Monoclinic CsRbK2Cl4 from first principles

The starting structure is a calculated one from the Alexandria database (agm004781684).

The geometry is from r2SCAN (our DFT code, 500 eV cutoff) under symmetry constraints. Values from the hybrid HSE06 (our DFT code) and PBEsol (our DFT code) follow a separate relaxation.

Computing times, on virtual CPUs of a shared AMD EPYC server
Method | k-points | One run
r2SCAN (our DFT code) | 4×6×4 | 66 s on 1 CPU
PBEsol (our DFT code) | 4×6×4 | 42 s on 1 CPU
TPSS (VASP) | 4×6×4 | not given
DSH (VASP) | 2×3×2 | not given
HSE06 (our DFT code) | 2×4×2 | 87 s on 1 CPU
One run is the wall time to compute the 8-atom cell from scratch, at fixed geometry with those k-points, plus any analysis of its bands, orbitals and charges, which differs between methods. One run of DSH (VASP) leaves out the run for its permittivity. Semilocal runs correct the energies, forces and stresses of HSE06 (our DFT code) for a coarse k-mesh, and a single run's time leaves them out.

The HSE06 k-mesh is coarse, which can put its gap about 0.05 eV off.

data_CsRbK2Cl4
_symmetry_space_group_name_H-M 'P2/m'
_symmetry_Int_Tables_number 10
_cell_length_a 8.008
_cell_length_b 4.613
_cell_length_c 8.076
_cell_angle_alpha 90
_cell_angle_beta 109.23
_cell_angle_gamma 90
loop_
_atom_site_label
_atom_site_fract_x
_atom_site_fract_y
_atom_site_fract_z
Cl1 0.2512 0 0.7321
Cl2 0.2653 0.5 0.2742
K1 0 0.5 0.5
K2 0.5 0 0.5
Rb1 0.5 0.5 0
Cs1 0 0 0

Cs has 6 Cl at 3.40 to 3.41 Å; K has 6 Cl at 3.15 to 3.22 Å; Rb has 6 Cl at 3.34 Å.

Band gap (eV): r2SCAN gives 5.55, HSE06 gives 6.18, PBEsol gives 4.90
Formation energy (eV/atom): r2SCAN gives −2.226, HSE06 gives −2.073, PBEsol gives −1.995
Volume per atom (Å³): r2SCAN gives 35.22, HSE06 gives 35.98, PBEsol gives 34.13
Mean static permittivity: r2SCAN gives 5.1, PBEsol gives 5.7
Bulk modulus (GPa): HSE06 gives 15, PBEsol gives 17
Harmonic-mean electron mass (m_e): r2SCAN gives 0.441, HSE06 gives 0.436, PBEsol gives 0.423

In r2SCAN the gap is direct; the valence edge is mainly Cl p. The hybrid DSH in the program VASP disagrees on the band gap, giving 8.77 eV.

At 0 K, r2SCAN finds no imaginary vibration at the zone centre.